Relaxed structures: Sc3InN4

A uniaxial stress strained Sc3InN4 along [100]. Positive strain is tensile. Indices refer to the conventional cell of the ordered crystal (P21/m). On the cubic axes of the simpler crystal in which Sc and In aren't told apart, [100] is of the type <211>. The atoms and the rest of the lattice relaxed, so that the only stress is the imposed one.

Sc3InN4 (P21/m), relaxed in r2SCAN (VASP):
{"group": "P2_1/m", "cell": {"a": 5.556, "b": 3.226, "c": 10.659, "beta": 99.67}, "sites": [["In", "2e", 0.3711, 0.75, 0.3721], ["N", "2e", 0.012, 0.25, 0.7538], ["N", "2e", 0.2412, 0.25, 0.502], ["N", "2e", 0.2482, 0.75, 0.0016], ["N", "2e", 0.4974, 0.75, 0.7563], ["Sc", "2e", 0.123, 0.25, 0.1235], ["Sc", "2e", 0.1281, 0.75, 0.6261], ["Sc", "2e", 0.3762, 0.25, 0.876]]}

Sc3InN4 (P21/m), -1.5% uniaxial strain along [100], relaxed in r2SCAN (VASP):
{"group": "P2_1/m", "cell": {"a": 5.473, "b": 3.238, "c": 10.69, "beta": 99.66}, "sites": [["In", "2e", 0.3715, 0.75, 0.3721], ["N", "2e", 0.011, 0.25, 0.7535], ["N", "2e", 0.2417, 0.25, 0.5026], ["N", "2e", 0.2481, 0.75, 0.0016], ["N", "2e", 0.4967, 0.75, 0.7567], ["Sc", "2e", 0.1231, 0.25, 0.1234], ["Sc", "2e", 0.1278, 0.75, 0.6261], ["Sc", "2e", 0.3762, 0.25, 0.8759]]}

Sc3InN4 (P21/m), -1.5% uniaxial strain along [100], relaxed in PBE (Quantum ESPRESSO):
{"group": "P2_1/m", "cell": {"a": 5.485, "b": 3.248, "c": 10.719, "beta": 99.68}, "sites": [["In", "2e", 0.3711, 0.75, 0.3716], ["N", "2e", 0.0126, 0.25, 0.7542], ["N", "2e", 0.2396, 0.25, 0.5033], ["N", "2e", 0.2476, 0.75, 0.002], ["N", "2e", 0.4958, 0.75, 0.7583], ["Sc", "2e", 0.123, 0.25, 0.1228], ["Sc", "2e", 0.1278, 0.75, 0.6266], ["Sc", "2e", 0.3763, 0.25, 0.8761]]}

Sc3InN4 (P21/m), -0.75% uniaxial strain along [100], relaxed in r2SCAN (VASP):
{"group": "P2_1/m", "cell": {"a": 5.515, "b": 3.232, "c": 10.675, "beta": 99.68}, "sites": [["In", "2e", 0.3713, 0.75, 0.3721], ["N", "2e", 0.0115, 0.25, 0.7536], ["N", "2e", 0.2414, 0.25, 0.5023], ["N", "2e", 0.2482, 0.75, 0.0016], ["N", "2e", 0.4971, 0.75, 0.7565], ["Sc", "2e", 0.123, 0.25, 0.1235], ["Sc", "2e", 0.128, 0.75, 0.6261], ["Sc", "2e", 0.3762, 0.25, 0.876]]}

Sc3InN4 (P21/m), -0.75% uniaxial strain along [100], relaxed in PBE (Quantum ESPRESSO):
{"group": "P2_1/m", "cell": {"a": 5.526, "b": 3.241, "c": 10.703, "beta": 99.68}, "sites": [["In", "2e", 0.3708, 0.75, 0.3717], ["N", "2e", 0.0132, 0.25, 0.7543], ["N", "2e", 0.2393, 0.25, 0.503], ["N", "2e", 0.2476, 0.75, 0.0019], ["N", "2e", 0.4962, 0.75, 0.758], ["Sc", "2e", 0.1229, 0.25, 0.1229], ["Sc", "2e", 0.128, 0.75, 0.6266], ["Sc", "2e", 0.3763, 0.25, 0.8762]]}

Sc3InN4 (P21/m), +0.75% uniaxial strain along [100], relaxed in r2SCAN (VASP):
{"group": "P2_1/m", "cell": {"a": 5.598, "b": 3.221, "c": 10.643, "beta": 99.64}, "sites": [["In", "2e", 0.3708, 0.75, 0.3722], ["N", "2e", 0.0126, 0.25, 0.7539], ["N", "2e", 0.2408, 0.25, 0.5017], ["N", "2e", 0.2483, 0.75, 0.0016], ["N", "2e", 0.4978, 0.75, 0.7561], ["Sc", "2e", 0.1229, 0.25, 0.1236], ["Sc", "2e", 0.1283, 0.75, 0.626], ["Sc", "2e", 0.3761, 0.25, 0.876]]}

Sc3InN4 (P21/m), +0.75% uniaxial strain along [100], relaxed in PBE (Quantum ESPRESSO):
{"group": "P2_1/m", "cell": {"a": 5.61, "b": 3.23, "c": 10.67, "beta": 99.6}, "sites": [["In", "2e", 0.3703, 0.75, 0.3717], ["N", "2e", 0.0145, 0.25, 0.7547], ["N", "2e", 0.2386, 0.25, 0.5023], ["N", "2e", 0.2477, 0.75, 0.0019], ["N", "2e", 0.4969, 0.75, 0.7576], ["Sc", "2e", 0.1226, 0.25, 0.1231], ["Sc", "2e", 0.1284, 0.75, 0.6265], ["Sc", "2e", 0.3762, 0.25, 0.8762]]}

Sc3InN4 (P21/m), +1.5% uniaxial strain along [100], relaxed in r2SCAN (VASP):
{"group": "P2_1/m", "cell": {"a": 5.64, "b": 3.215, "c": 10.627, "beta": 99.58}, "sites": [["In", "2e", 0.3706, 0.75, 0.3722], ["N", "2e", 0.0132, 0.25, 0.7541], ["N", "2e", 0.2405, 0.25, 0.5013], ["N", "2e", 0.2484, 0.75, 0.0016], ["N", "2e", 0.4981, 0.75, 0.7559], ["Sc", "2e", 0.1228, 0.25, 0.1237], ["Sc", "2e", 0.1284, 0.75, 0.626], ["Sc", "2e", 0.376, 0.25, 0.876]]}

Sc3InN4 (P21/m), +1.5% uniaxial strain along [100], relaxed in PBE (Quantum ESPRESSO):
{"group": "P2_1/m", "cell": {"a": 5.652, "b": 3.224, "c": 10.653, "beta": 99.52}, "sites": [["In", "2e", 0.37, 0.75, 0.3717], ["N", "2e", 0.0151, 0.25, 0.7548], ["N", "2e", 0.2381, 0.25, 0.5019], ["N", "2e", 0.2478, 0.75, 0.0019], ["N", "2e", 0.4973, 0.75, 0.7573], ["Sc", "2e", 0.1225, 0.25, 0.1232], ["Sc", "2e", 0.1285, 0.75, 0.6265], ["Sc", "2e", 0.376, 0.25, 0.8762]]}

Sc3InN4 (P21/m), +1.5% uniaxial strain along [100], other dimensions held, relaxed in r2SCAN (VASP):
{"group": "P2_1/m", "cell": {"a": 5.64, "b": 3.226, "c": 10.664, "beta": 99.81}, "sites": [["In", "2e", 0.3709, 0.75, 0.3722], ["N", "2e", 0.0126, 0.25, 0.7539], ["N", "2e", 0.2407, 0.25, 0.5016], ["N", "2e", 0.2483, 0.75, 0.0016], ["N", "2e", 0.4977, 0.75, 0.756], ["Sc", "2e", 0.123, 0.25, 0.1236], ["Sc", "2e", 0.1282, 0.75, 0.6261], ["Sc", "2e", 0.3759, 0.25, 0.876]]}

Sc3InN4 (P21/m), +1.5% uniaxial strain along [100], other dimensions held, relaxed in PBE (Quantum ESPRESSO):
{"group": "P2_1/m", "cell": {"a": 5.652, "b": 3.235, "c": 10.691, "beta": 99.8}, "sites": [["In", "2e", 0.3704, 0.75, 0.3717], ["N", "2e", 0.0145, 0.25, 0.7547], ["N", "2e", 0.2384, 0.25, 0.5022], ["N", "2e", 0.2477, 0.75, 0.0019], ["N", "2e", 0.4968, 0.75, 0.7575], ["Sc", "2e", 0.1228, 0.25, 0.1231], ["Sc", "2e", 0.1282, 0.75, 0.6265], ["Sc", "2e", 0.3759, 0.25, 0.8762]]}
